Crystal record: VWP2 (P-3m1)

The starting structure is a calculated one from the Alexandria database (agm005787411).

We optimised the atoms and lattice with plane-wave r2SCAN in our DFT code, keeping the symmetry. For comparison we relaxed it with the hybrid HSE06 (our DFT code).

Computing times, on virtual CPUs of a shared AMD EPYC server
Method | k-points | One run
r2SCAN (our DFT code) | 14×14×6 | 24 s on 1 CPU
r2SCAN-L (VASP) | 14×14×6 | not given
r2SCAN+SOC (our DFT code) | 14×14×6 | 46 s on 1 CPU
HSE06 (our DFT code) | 11×11×5 | 34 s on 2 CPUs
HSEsol (our DFT code) | 11×11×5 | 36 s on 2 CPUs
RPA@r2SCAN (VASP) | n/a | not given
PBEsol+DMFT (w2dynamics) | 20×20×10 | not given
One run is the wall time to compute the 4-atom cell from scratch, at fixed geometry with those k-points, plus any analysis of its bands, orbitals and charges, which differs between methods. The RPA's time for a cell covers about twenty starts of its program, on the primitive cell and several k-meshes, which count as one run. DMFT's k-points and times are for primitive cells, which can have fewer atoms, and one run covers its bands and all the iterations of its loop.

The formation energy's elemental references include orthorhombic P. The plasma energy is the unscreened one, from the bands' slopes on the Fermi surface, which was sampled on a fine grid of its own, and not on the k-mesh. It is not the plasmon's energy, which is shifted by transitions between bands. Among metals that have been measured, Drude fits to optical data mostly come within 10% of such values for simple and noble metals. They are up to about 40% lower for transition metals and their compounds, and lower still for strongly correlated ones. The mean over directions is a root mean square. Spin-orbit coupling can matter with W: in tests on metals with 5d elements, it lowered the plasma energy by 5% typically and 17% at most. The resistivity is only the part that phonons cause in a perfect, ordered crystal, by the Boltzmann equation with harmonic phonons and no thermal expansion. In tests, half of 74 compounds measured 1.1 to 2 times r2SCAN's value, or 1.2 to 2.1 times PBEsol's, in part from their defects. A quarter measured more, carbides often several times as much, and a few about a third less than was computed. Spin-orbit coupling is left out, and can matter with W: in tests with Ta, W, Re, Ir and Pt, leaving it out put the resistivity 4 to 36% low. The mean over directions is the inverse of the mean conductivity, and is near a polycrystal's value. HSE06 tends to make a metal's bands too wide and its moments too large, so a GGA is often nearer to measurement.

Property | r2SCAN | HSE06
Formation energy (eV/atom) | −0.669 | −0.716
Volume per atom (Å³) | 13.80 | 13.50
Resistivity from phonons at 300 K (mean over directions), in μΩ cm | 21.0 | n/a
Drude plasma energy (mean over directions), in eV | 4.20 | n/a

It has no band gap in r2SCAN, and the states at the Fermi level are mainly V d and W d. It has none in HSE06 or HSEsol either. Dynamical mean-field theory (PBEsol+DMFT in w2dynamics; U = 4.9 eV and J = 0.64 eV on V d; a static U of 2 eV on P p) describes the paramagnet at 600 K. Such results depend on U and J, and some true Mott insulators stay metals. The paramagnet is a Fermi liquid. It has a mass enhancement of 1.2 and no large unscreened d moment.

At 0 K, r2SCAN finds no imaginary vibration in a supercell of 200 atoms. The RPA's numerical error is about 5 meV per atom in a crystal with a clear gap and 15 in one without, or at times three times that, so it doesn't resolve smaller differences. In RPA@r2SCAN (VASP), at the r2SCAN geometry, this crystal's formation energy from the elements is −0.640 eV/atom.

The crystal is trigonal (P-3m1). Its primitive cell in extended XYZ format, in Å:
4
Lattice="3.1735 0 0 -1.5868 2.7484 0 0 0 6.3293" pbc="T T T"
P 0 1.832 1.523
P 1.587 0.916 4.807
V 0 0 0
W 0 0 3.165